Relaxed structures: Ti2Pd2Au2InAl

One point defect at a time was put into Ti2Pd2Au2InAl: Al vacancy; In-on-Al antisite; Au-on-Ti antisite (8-fold site). The perfect cell has 32 atoms. Its lattice was held, and the atoms relaxed.

Ti2Pd2Au2InAl (P-4m2), relaxed in r2SCAN+SOC:
{"group": "P-4m2", "cell": {"a": 4.407, "c": 6.749}, "sites": [["Al", "1d", 0, 0, 0.5], ["Au", "2g", 0, 0.5, 0.7351], ["In", "1b", 0.5, 0.5, 0], ["Pd", "2g", 0, 0.5, 0.278], ["Ti", "1a", 0, 0, 0], ["Ti", "1c", 0.5, 0.5, 0.5]]}

A neutral Al vacancy in Ti2Pd2Au2InAl (P-4m2), 32-atom cell, relaxed in r2SCAN:
{"group": "I-4m2", "cell": {"a": 8.817, "c": 13.532}, "sites": [["Al", "2b", 0, 0, 0.5], ["Al", "4f", 0, 0.5, 0.5002], ["Au", "8i", 0, 0.2345, 0.1148], ["Au", "8i", 0, 0.2467, 0.6155], ["In", "8h", 0.2498, 0.2502, 0.25], ["Pd", "8i", 0, 0.2441, 0.8888], ["Pd", "8i", 0, 0.254, 0.3882], ["Ti", "2c", 0, 0.5, 0.25], ["Ti", "2d", 0, 0.5, 0.75], ["Ti", "4e", 0, 0, 0.2527], ["Ti", "8g", 0.2473, 0.2473, 0]]}

A neutral Al vacancy in Ti2Pd2Au2InAl (P-4m2), 32-atom cell, relaxed in PBEsol:
{"group": "I-4m2", "cell": {"a": 8.759, "c": 13.471}, "sites": [["Al", "2b", 0, 0, 0.5], ["Al", "4f", 0, 0.5, 0.0011], ["Au", "8i", 0, 0.2322, 0.1138], ["Au", "8i", 0, 0.2486, 0.6155], ["In", "8h", 0.2494, 0.2506, 0.25], ["Pd", "8i", 0, 0.2439, 0.8881], ["Pd", "8i", 0, 0.2534, 0.3872], ["Ti", "2c", 0, 0.5, 0.25], ["Ti", "2d", 0, 0.5, 0.75], ["Ti", "4e", 0, 0, 0.2532], ["Ti", "8g", 0.2476, 0.2476, 0]]}

A neutral Al vacancy in Ti2Pd2Au2InAl (P-4m2), 32-atom cell, relaxed in r2SCAN+SOC:
{"group": "I-4m2", "cell": {"a": 8.814, "c": 13.498}, "sites": [["Al", "2b", 0, 0, 0.5], ["Al", "4f", 0, 0.5, 0.5027], ["Au", "8i", 0, 0.2399, 0.1157], ["Au", "8i", 0, 0.2468, 0.6157], ["In", "8h", 0.2492, 0.2508, 0.75], ["Pd", "8i", 0, 0.2362, 0.8905], ["Pd", "8i", 0, 0.2551, 0.3886], ["Ti", "2c", 0, 0.5, 0.25], ["Ti", "2d", 0, 0.5, 0.75], ["Ti", "4e", 0, 0, 0.2524], ["Ti", "8g", 0.2474, 0.2474, 0]]}

A neutral In-on-Al antisite in Ti2Pd2Au2InAl (P-4m2), 32-atom cell, relaxed in r2SCAN:
{"group": "I-4m2", "cell": {"a": 8.817, "c": 13.532}, "sites": [["Al", "2b", 0, 0, 0.5], ["Al", "4f", 0, 0.5, 0.0002], ["Au", "8i", 0, 0.244, 0.616], ["Au", "8i", 0, 0.2626, 0.1218], ["In", "2a", 0, 0, 0], ["In", "8h", 0.2493, 0.2507, 0.75], ["Pd", "8i", 0, 0.245, 0.3888], ["Pd", "8i", 0, 0.2677, 0.8818], ["Ti", "2c", 0, 0.5, 0.25], ["Ti", "2d", 0, 0.5, 0.75], ["Ti", "4e", 0, 0, 0.2477], ["Ti", "8g", 0.2478, 0.2478, 0]]}

A neutral In-on-Al antisite in Ti2Pd2Au2InAl (P-4m2), 32-atom cell, relaxed in PBEsol:
{"group": "I-4m2", "cell": {"a": 8.759, "c": 13.471}, "sites": [["Al", "2b", 0, 0, 0.5], ["Al", "4f", 0, 0.5, 0.5001], ["Au", "8i", 0, 0.244, 0.6156], ["Au", "8i", 0, 0.2634, 0.1216], ["In", "2a", 0, 0, 0], ["In", "8h", 0.2493, 0.2507, 0.75], ["Pd", "8i", 0, 0.2445, 0.3877], ["Pd", "8i", 0, 0.2671, 0.8809], ["Ti", "2c", 0, 0.5, 0.25], ["Ti", "2d", 0, 0.5, 0.75], ["Ti", "4e", 0, 0, 0.2467], ["Ti", "8g", 0.2472, 0.2472, 0]]}

A neutral In-on-Al antisite in Ti2Pd2Au2InAl (P-4m2), 32-atom cell, relaxed in r2SCAN+SOC:
{"group": "I-4m2", "cell": {"a": 8.814, "c": 13.498}, "sites": [["Al", "2b", 0, 0, 0.5], ["Al", "4f", 0, 0.5, 0.0007], ["Au", "8i", 0, 0.2441, 0.6158], ["Au", "8i", 0, 0.2626, 0.1217], ["In", "2a", 0, 0, 0], ["In", "8h", 0.2493, 0.2507, 0.75], ["Pd", "8i", 0, 0.2448, 0.3888], ["Pd", "8i", 0, 0.2684, 0.8819], ["Ti", "2c", 0, 0.5, 0.25], ["Ti", "2d", 0, 0.5, 0.75], ["Ti", "4e", 0, 0, 0.2477], ["Ti", "8g", 0.2477, 0.2477, 0]]}

A neutral Au-on-Ti antisite (8-fold site) in Ti2Pd2Au2InAl (P-4m2), 32-atom cell, relaxed in r2SCAN:
{"group": "I-4m2", "cell": {"a": 8.817, "c": 13.532}, "sites": [["Al", "8h", 0.2466, 0.2534, 0.25], ["Au", "2c", 0, 0.5, 0.25], ["Au", "8i", 0, 0.2412, 0.1273], ["Au", "8i", 0, 0.2526, 0.6338], ["In", "2a", 0, 0, 0], ["In", "2b", 0, 0, 0.5], ["In", "4f", 0, 0.5, 0.5004], ["Pd", "8i", 0, 0.2374, 0.3691], ["Pd", "8i", 0, 0.2482, 0.8594], ["Ti", "2d", 0, 0.5, 0.75], ["Ti", "4e", 0, 0, 0.2516], ["Ti", "8g", 0.2493, 0.2493, 0.5]]}

A neutral Au-on-Ti antisite (8-fold site) in Ti2Pd2Au2InAl (P-4m2), 32-atom cell, relaxed in PBEsol:
{"group": "I-4m2", "cell": {"a": 8.759, "c": 13.471}, "sites": [["Al", "8h", 0.2466, 0.2534, 0.25], ["Au", "2c", 0, 0.5, 0.25], ["Au", "8i", 0, 0.2419, 0.1279], ["Au", "8i", 0, 0.252, 0.6342], ["In", "2a", 0, 0, 0], ["In", "2b", 0, 0, 0.5], ["In", "4f", 0, 0.5, 0.5007], ["Pd", "8i", 0, 0.2385, 0.3696], ["Pd", "8i", 0, 0.2486, 0.8607], ["Ti", "2d", 0, 0.5, 0.75], ["Ti", "4e", 0, 0, 0.2513], ["Ti", "8g", 0.2492, 0.2492, 0.5]]}

A neutral Au-on-Ti antisite (8-fold site) in Ti2Pd2Au2InAl (P-4m2), 32-atom cell, relaxed in r2SCAN+SOC:
{"group": "I-4m2", "cell": {"a": 8.814, "c": 13.498}, "sites": [["Al", "8h", 0.2465, 0.2535, 0.25], ["Au", "2c", 0, 0.5, 0.25], ["Au", "8i", 0, 0.2412, 0.1274], ["Au", "8i", 0, 0.2525, 0.6338], ["In", "2a", 0, 0, 0], ["In", "2b", 0, 0, 0.5], ["In", "4f", 0, 0.5, 0.5005], ["Pd", "8i", 0, 0.2378, 0.3688], ["Pd", "8i", 0, 0.248, 0.8593], ["Ti", "2d", 0, 0.5, 0.75], ["Ti", "4e", 0, 0, 0.2516], ["Ti", "8g", 0.2494, 0.2494, 0.5]]}
